Relaxed structures: WMo2N3

Hydrostatic pressure was applied to WMo2N3. The atoms and the lattice relaxed at each pressure.

WMo2N3 (P63/mmc), at 2.5 GPa, relaxed in r2SCAN (VASP):
{"group": "P6_3/mmc", "cell": {"a": 2.843, "c": 17.116}, "sites": [["Mo", "4e", 0, 0, 0.1673], ["N", "2c", "1/3", "2/3", 0.25], ["N", "4f", "1/3", "2/3", 0.5826], ["W", "2a", 0, 0, 0]]}

WMo2N3 (P63/mmc), at 2.5 GPa, relaxed in PBEsol (Quantum ESPRESSO):
{"group": "P6_3/mmc", "cell": {"a": 2.823, "c": 16.976}, "sites": [["Mo", "4e", 0, 0, 0.1674], ["N", "2c", "1/3", "2/3", 0.25], ["N", "4f", "1/3", "2/3", 0.5832], ["W", "2a", 0, 0, 0]]}

WMo2N3 (P63/mmc), at 2.5 GPa, relaxed in PBE (CP2K):
{"group": "P6_3/mmc", "cell": {"a": 2.847, "c": 17.121}, "sites": [["Mo", "4e", 0, 0, 0.1671], ["N", "2c", "1/3", "2/3", 0.25], ["N", "4f", "1/3", "2/3", 0.5818], ["W", "2a", 0, 0, 0]]}

WMo2N3 (P63/mmc), at 5 GPa, relaxed in r2SCAN (VASP):
{"group": "P6_3/mmc", "cell": {"a": 2.836, "c": 17.089}, "sites": [["Mo", "4e", 0, 0, 0.1673], ["N", "2c", "1/3", "2/3", 0.25], ["N", "4f", "1/3", "2/3", 0.5826], ["W", "2a", 0, 0, 0]]}

WMo2N3 (P63/mmc), at 5 GPa, relaxed in PBEsol (Quantum ESPRESSO):
{"group": "P6_3/mmc", "cell": {"a": 2.817, "c": 16.95}, "sites": [["Mo", "4e", 0, 0, 0.1674], ["N", "2c", "1/3", "2/3", 0.25], ["N", "4f", "1/3", "2/3", 0.5832], ["W", "2a", 0, 0, 0]]}

WMo2N3 (P63/mmc), at 5 GPa, relaxed in PBE (CP2K):
{"group": "P6_3/mmc", "cell": {"a": 2.84, "c": 17.092}, "sites": [["Mo", "4e", 0, 0, 0.1671], ["N", "2c", "1/3", "2/3", 0.25], ["N", "4f", "1/3", "2/3", 0.5819], ["W", "2a", 0, 0, 0]]}

WMo2N3 (P63/mmc), at 7.5 GPa, relaxed in r2SCAN (VASP):
{"group": "P6_3/mmc", "cell": {"a": 2.829, "c": 17.063}, "sites": [["Mo", "4e", 0, 0, 0.1673], ["N", "2c", "1/3", "2/3", 0.25], ["N", "4f", "1/3", "2/3", 0.5827], ["W", "2a", 0, 0, 0]]}

WMo2N3 (P63/mmc), at 7.5 GPa, relaxed in PBEsol (Quantum ESPRESSO):
{"group": "P6_3/mmc", "cell": {"a": 2.811, "c": 16.924}, "sites": [["Mo", "4e", 0, 0, 0.1674], ["N", "2c", "1/3", "2/3", 0.25], ["N", "4f", "1/3", "2/3", 0.5832], ["W", "2a", 0, 0, 0]]}

WMo2N3 (P63/mmc), at 7.5 GPa, relaxed in PBE (CP2K):
{"group": "P6_3/mmc", "cell": {"a": 2.833, "c": 17.064}, "sites": [["Mo", "4e", 0, 0, 0.1671], ["N", "2c", "1/3", "2/3", 0.25], ["N", "4f", "1/3", "2/3", 0.5819], ["W", "2a", 0, 0, 0]]}
